Relaxed structures: Sn4PtSe10

In Sn4PtSe10, every Se atom was replaced by S or Te. Each began in the structure of Sn4PtSe10, and the atoms and the lattice relaxed within its symmetry.

Sn4PtSe10 (P-3m1), relaxed in rev-vdW-DF2 (VASP):
{"group": "P-3m1", "cell": {"a": 3.854, "c": 29.052}, "sites": [["Pt", "1b", 0, 0, 0.5], ["Se", "2d", "1/3", "2/3", 0.1602], ["Se", "2d", "1/3", "2/3", 0.3701], ["Se", "2d", "1/3", "2/3", 0.5431], ["Se", "2d", "1/3", "2/3", 0.7408], ["Se", "2d", "1/3", "2/3", 0.9504], ["Sn", "2c", 0, 0, 0.1048], ["Sn", "2c", 0, 0, 0.3143]]}

Sn4PtS10 (P-3m1), held on the lattice of Sn4PtSe10, relaxed in rev-vdW-DF2 (VASP):
{"group": "P-3m1", "cell": {"a": 3.854, "c": 29.047}, "sites": [["Pt", "1b", 0, 0, 0.5], ["S", "2d", "1/3", "2/3", 0.1547], ["S", "2d", "1/3", "2/3", 0.3693], ["S", "2d", "1/3", "2/3", 0.5375], ["S", "2d", "1/3", "2/3", 0.7296], ["S", "2d", "1/3", "2/3", 0.944], ["Sn", "2c", 0, 0, 0.1053], ["Sn", "2c", 0, 0, 0.3198]]}
